Monoclinic In2Al2GaAs5 from first principles

In2Al2GaAs5 was derived from In2Ga3As5 (C2; itself made from GaAs by substitution) by replacing 66.7% of the Ga by Al in an ordered pattern.

How was it computed?
PBEsol: plane-wave DFT (VASP), gave the structure
HSE06@PBE: hybrid DFT (GPAW), at the PBEsol geometry
PET-MAD-S 1.6: machine-learned potential, relaxed for itself

Computing times, on virtual CPUs of a shared server
Method | k-points | One run
PBEsol (VASP) | 5×5×4 | not given
TPSS (VASP) | 5×5×4 | not given
HSE06@PBE (GPAW) | 3×3×2 | 2.7 min on 2 CPUs
PET-MAD-S 1.6 | n/a | under 1 s on 1 CPU
One run is the wall time to compute the 10-atom cell from scratch, at fixed geometry with those k-points, plus any analysis of its bands, orbitals and charges, which differs between methods.

Where are the atoms?
The crystal is monoclinic (C2). Its primitive cell in POSCAR format:
In2Al2GaAs5
1.0
6.5023 -2.9188 -0.0126
6.5023 2.9188 -0.0126
-6.5149 0 6.5463
Al Ga As In
2 1 5 2
Direct
0.6032 0.8026 0.8069
0.1974 0.3968 0.1931
0.4014 0.5986 0
0.2746 0.9435 0.9152
0.0565 0.7254 0.0848
0.8463 0.5473 0.2826
0.6181 0.3819 0.5
0.4527 0.1537 0.7174
0.8038 0.0041 0.6043
0.9959 0.1962 0.3957

What is known of its stability?
At 0 K, PET-MAD-S 1.6 finds no imaginary vibration in a supercell of 40 atoms.

What does the calculation predict?
Band gap (eV): PBEsol gives 0.67, HSE06@PBE gives 1.43
Formation energy (eV/atom): PBEsol gives −0.310, PET-MAD-S 1.6 gives −0.479
Volume per atom (Å³): PBEsol gives 24.80, PET-MAD-S 1.6 gives 24.92
Bulk modulus (GPa): PET-MAD-S 1.6 gives 63
Harmonic-mean electron mass (m_e): PBEsol gives 0.046
Harmonic-mean hole mass (m_e): PBEsol gives 0.11

In PBEsol the gap is direct; the valence edge is mainly As p. The tight-binding model GFN1-xTB has no result, as it failed a test of convergence.